Relaxed structures: V2MoSe6

In V2MoSe6, every Se atom was replaced by S or Te. Each began in the structure of V2MoSe6, and the atoms and the lattice relaxed within its symmetry.

V2MoSe6 (P-1), relaxed in r2SCAN+rVV10:
{"group": "P-1", "cell": {"a": 6.635, "b": 7.429, "c": 8.168, "alpha": 68.99, "beta": 78.29, "gamma": 90.0}, "sites": [["Mo", "2i", 0.323, 0.2855, 0.7076], ["Se", "2i", 0.0777, 0.0642, 0.6678], ["Se", "2i", 0.0855, 0.567, 0.6486], ["Se", "2i", 0.2448, 0.2451, 0.021], ["Se", "2i", 0.2521, 0.752, 0.9919], ["Se", "2i", 0.4094, 0.4336, 0.3505], ["Se", "2i", 0.4109, 0.935, 0.3331], ["V", "1a", 0, 0, 0], ["V", "1d", 0.5, 0, 0], ["V", "2i", 0.174, 0.7048, 0.3004]]}

V2MoS6 (P-1), spin-polarized, relaxed in r2SCAN+rVV10:
{"group": "P-1", "cell": {"a": 6.479, "b": 6.998, "c": 7.843, "alpha": 109.15, "beta": 101.62, "gamma": 90.14}, "sites": [["Mo", "2i", 0.3245, 0.2855, 0.2962], ["S", "2i", 0.072, 0.0731, 0.3246], ["S", "2i", 0.0898, 0.5801, 0.34], ["S", "2i", 0.2466, 0.7529, 0.9887], ["S", "2i", 0.2486, 0.2454, 0.9871], ["S", "2i", 0.4115, 0.9277, 0.6768], ["S", "2i", 0.4171, 0.4235, 0.648], ["V", "1a", 0, 0, 0], ["V", "1d", 0.5, 0, 0], ["V", "2i", 0.1603, 0.6513, 0.6637]]}

V2MoS6 (P-1), spin-polarized, relaxed in rVV10:
{"group": "P-1", "cell": {"a": 6.472, "b": 7.084, "c": 7.809, "alpha": 109.36, "beta": 101.94, "gamma": 90.1}, "sites": [["Mo", "2i", 0.3257, 0.2902, 0.2955], ["S", "2i", 0.0765, 0.0704, 0.3314], ["S", "2i", 0.0866, 0.5717, 0.3431], ["S", "2i", 0.2456, 0.2436, 0.9794], ["S", "2i", 0.2511, 0.7533, 0.0048], ["S", "2i", 0.4082, 0.9282, 0.6688], ["S", "2i", 0.411, 0.4298, 0.6536], ["V", "1a", 0, 0, 0], ["V", "1d", 0.5, 0, 0], ["V", "2i", 0.1637, 0.6833, 0.6908]]}

V2MoTe6 (P-1), spin-polarized, relaxed in r2SCAN+rVV10 (doubtful):
{"group": "P-1", "cell": {"a": 7.211, "b": 8.043, "c": 8.833, "alpha": 70.2, "beta": 78.31, "gamma": 89.99}, "sites": [["Mo", "2i", 0.3226, 0.2874, 0.7073], ["Te", "2i", 0.0799, 0.0581, 0.6698], ["Te", "2i", 0.0894, 0.5675, 0.6451], ["Te", "2i", 0.2452, 0.2509, 0.0207], ["Te", "2i", 0.2523, 0.7461, 0.992], ["Te", "2i", 0.4085, 0.4333, 0.3583], ["Te", "2i", 0.4136, 0.9399, 0.3309], ["V", "1a", 0, 0, 0], ["V", "1d", 0.5, 0, 0], ["V", "2i", 0.172, 0.7041, 0.3023]]}

V2MoTe6 (P-1), spin-polarized, relaxed in rVV10:
{"group": "P-1", "cell": {"a": 7.2, "b": 8.078, "c": 8.932, "alpha": 68.74, "beta": 78.37, "gamma": 89.98}, "sites": [["Mo", "2i", 0.3221, 0.2781, 0.713], ["Te", "2i", 0.0793, 0.0557, 0.667], ["Te", "2i", 0.0871, 0.5655, 0.6418], ["Te", "2i", 0.2443, 0.2519, 0.0226], ["Te", "2i", 0.2533, 0.745, 0.9874], ["Te", "2i", 0.4083, 0.435, 0.357], ["Te", "2i", 0.4122, 0.944, 0.3343], ["V", "1a", 0, 0, 0], ["V", "1d", 0.5, 0, 0], ["V", "2i", 0.1774, 0.7168, 0.2919]]}

V2MoS6 (P-1), held on the lattice of V2MoSe6, spin-polarized, relaxed in r2SCAN+rVV10:
{"group": "P-1", "cell": {"a": 6.635, "b": 7.431, "c": 8.17, "alpha": 68.98, "beta": 78.29, "gamma": 89.99}, "sites": [["Mo", "2i", 0.3274, 0.2809, 0.7068], ["S", "2i", 0.0733, 0.0879, 0.681], ["S", "2i", 0.0926, 0.5656, 0.6552], ["S", "2i", 0.246, 0.7665, 0.0165], ["S", "2i", 0.2491, 0.2316, 0.0079], ["S", "2i", 0.4114, 0.9153, 0.3172], ["S", "2i", 0.4167, 0.4369, 0.3595], ["V", "1a", 0, 0, 0], ["V", "1d", 0.5, 0, 0], ["V", "2i", 0.1586, 0.6469, 0.3361]]}

V2MoS6 (P-1), held on the lattice of V2MoSe6, spin-polarized, relaxed in rVV10:
{"group": "P-1", "cell": {"a": 6.719, "b": 7.484, "c": 8.249, "alpha": 69.48, "beta": 78.25, "gamma": 90.0}, "sites": [["Mo", "2i", 0.3243, 0.2803, 0.7071], ["S", "2i", 0.0712, 0.086, 0.6812], ["S", "2i", 0.0919, 0.5678, 0.654], ["S", "2i", 0.246, 0.7641, 0.0172], ["S", "2i", 0.2486, 0.2327, 0.0085], ["S", "2i", 0.4113, 0.9153, 0.3177], ["S", "2i", 0.4159, 0.4355, 0.3567], ["V", "1a", 0, 0, 0], ["V", "1d", 0.5, 0, 0], ["V", "2i", 0.1616, 0.6434, 0.3347]]}
